Relaxed structures: Cs2Pd2PtSe4

Biaxial strain was applied to Cs2Pd2PtSe4 in the (010) plane. Positive strain is tensile. Indices refer to the conventional cell of the ordered crystal (Fmmm). The atoms and the rest of the lattice relaxed, so that the only stress is the imposed one.

Cs2Pd2PtSe4 (Fmmm), relaxed in r2SCAN+D3(BJ):
{"group": "Fmmm", "cell": {"a": 6.474, "b": 11.308, "c": 13.959}, "sites": [["Cs", "8i", 0, 0, 0.3482], ["Pd", "8e", 0.25, 0.25, 0], ["Pt", "4a", 0, 0, 0], ["Se", "16m", 0, 0.1654, 0.1152]]}

Cs2Pd2PtSe4 (Fmmm), -1.5% biaxial strain in the (010) plane, relaxed in r2SCAN:
{"group": "Fmmm", "cell": {"a": 6.422, "b": 11.498, "c": 14.19}, "sites": [["Cs", "8i", 0, 0, 0.3484], ["Pd", "8e", 0.25, 0.25, 0], ["Pt", "4a", 0, 0, 0], ["Se", "16m", 0, 0.1636, 0.1129]]}

Cs2Pd2PtSe4 (Fmmm), -1.5% biaxial strain in the (010) plane, relaxed in PBEsol:
{"group": "Fmmm", "cell": {"a": 6.35, "b": 11.4, "c": 13.864}, "sites": [["Cs", "8i", 0, 0, 0.3498], ["Pd", "8e", 0.25, 0.25, 0], ["Pt", "4a", 0, 0, 0], ["Se", "16m", 0, 0.164, 0.115]]}

Cs2Pd2PtSe4 (Fmmm), -1.5% biaxial strain in the (010) plane, relaxed in r2SCAN+D3(BJ):
{"group": "Fmmm", "cell": {"a": 6.376, "b": 11.445, "c": 13.746}, "sites": [["Cs", "8i", 0, 0, 0.3487], ["Pd", "8e", 0.25, 0.25, 0], ["Pt", "4a", 0, 0, 0], ["Se", "16m", 0, 0.1639, 0.1169]]}

Cs2Pd2PtSe4 (Fmmm), -0.75% biaxial strain in the (010) plane, relaxed in r2SCAN:
{"group": "Fmmm", "cell": {"a": 6.47, "b": 11.431, "c": 14.298}, "sites": [["Cs", "8i", 0, 0, 0.3485], ["Pd", "8e", 0.25, 0.25, 0], ["Pt", "4a", 0, 0, 0], ["Se", "16m", 0, 0.1643, 0.1121]]}

Cs2Pd2PtSe4 (Fmmm), -0.75% biaxial strain in the (010) plane, relaxed in PBEsol:
{"group": "Fmmm", "cell": {"a": 6.399, "b": 11.337, "c": 13.969}, "sites": [["Cs", "8i", 0, 0, 0.35], ["Pd", "8e", 0.25, 0.25, 0], ["Pt", "4a", 0, 0, 0], ["Se", "16m", 0, 0.1648, 0.1141]]}

Cs2Pd2PtSe4 (Fmmm), -0.75% biaxial strain in the (010) plane, relaxed in r2SCAN+D3(BJ):
{"group": "Fmmm", "cell": {"a": 6.425, "b": 11.375, "c": 13.851}, "sites": [["Cs", "8i", 0, 0, 0.3484], ["Pd", "8e", 0.25, 0.25, 0], ["Pt", "4a", 0, 0, 0], ["Se", "16m", 0, 0.1647, 0.1161]]}

Cs2Pd2PtSe4 (Fmmm), +0.75% biaxial strain in the (010) plane, relaxed in r2SCAN:
{"group": "Fmmm", "cell": {"a": 6.568, "b": 11.307, "c": 14.514}, "sites": [["Cs", "8i", 0, 0, 0.3489], ["Pd", "8e", 0.25, 0.25, 0], ["Pt", "4a", 0, 0, 0], ["Se", "16m", 0, 0.1659, 0.1103]]}

Cs2Pd2PtSe4 (Fmmm), +0.75% biaxial strain in the (010) plane, relaxed in PBEsol:
{"group": "Fmmm", "cell": {"a": 6.495, "b": 11.206, "c": 14.18}, "sites": [["Cs", "8i", 0, 0, 0.3499], ["Pd", "8e", 0.25, 0.25, 0], ["Pt", "4a", 0, 0, 0], ["Se", "16m", 0, 0.1665, 0.1123]]}

Cs2Pd2PtSe4 (Fmmm), +0.75% biaxial strain in the (010) plane, relaxed in r2SCAN+D3(BJ):
{"group": "Fmmm", "cell": {"a": 6.522, "b": 11.246, "c": 14.06}, "sites": [["Cs", "8i", 0, 0, 0.3479], ["Pd", "8e", 0.25, 0.25, 0], ["Pt", "4a", 0, 0, 0], ["Se", "16m", 0, 0.1662, 0.1143]]}

Cs2Pd2PtSe4 (Fmmm), +1.5% biaxial strain in the (010) plane, relaxed in r2SCAN:
{"group": "Fmmm", "cell": {"a": 6.617, "b": 11.251, "c": 14.622}, "sites": [["Cs", "8i", 0, 0, 0.349], ["Pd", "8e", 0.25, 0.25, 0], ["Pt", "4a", 0, 0, 0], ["Se", "16m", 0, 0.1667, 0.1095]]}

Cs2Pd2PtSe4 (Fmmm), +1.5% biaxial strain in the (010) plane, relaxed in PBEsol:
{"group": "Fmmm", "cell": {"a": 6.544, "b": 11.149, "c": 14.286}, "sites": [["Cs", "8i", 0, 0, 0.35], ["Pd", "8e", 0.25, 0.25, 0], ["Pt", "4a", 0, 0, 0], ["Se", "16m", 0, 0.1673, 0.1114]]}

Cs2Pd2PtSe4 (Fmmm), +1.5% biaxial strain in the (010) plane, relaxed in r2SCAN+D3(BJ):
{"group": "Fmmm", "cell": {"a": 6.57, "b": 11.186, "c": 14.165}, "sites": [["Cs", "8i", 0, 0, 0.3479], ["Pd", "8e", 0.25, 0.25, 0], ["Pt", "4a", 0, 0, 0], ["Se", "16m", 0, 0.167, 0.1134]]}

Cs2Pd2PtSe4 (Fmmm), +1.5% biaxial strain in the (010) plane, other dimensions held, relaxed in r2SCAN:
{"group": "Fmmm", "cell": {"a": 6.617, "b": 11.367, "c": 14.622}, "sites": [["Cs", "8i", 0, 0, 0.3498], ["Pd", "8e", 0.25, 0.25, 0], ["Pt", "4a", 0, 0, 0], ["Se", "16m", 0, 0.1659, 0.109]]}

Cs2Pd2PtSe4 (Fmmm), +1.5% biaxial strain in the (010) plane, other dimensions held, relaxed in PBEsol:
{"group": "Fmmm", "cell": {"a": 6.544, "b": 11.266, "c": 14.286}, "sites": [["Cs", "8i", 0, 0, 0.3502], ["Pd", "8e", 0.25, 0.25, 0], ["Pt", "4a", 0, 0, 0], ["Se", "16m", 0, 0.1665, 0.1109]]}

Cs2Pd2PtSe4 (Fmmm), +1.5% biaxial strain in the (010) plane, other dimensions held, relaxed in r2SCAN+D3(BJ):
{"group": "Fmmm", "cell": {"a": 6.57, "b": 11.308, "c": 14.165}, "sites": [["Cs", "8i", 0, 0, 0.3485], ["Pd", "8e", 0.25, 0.25, 0], ["Pt", "4a", 0, 0, 0], ["Se", "16m", 0, 0.1662, 0.1129]]}
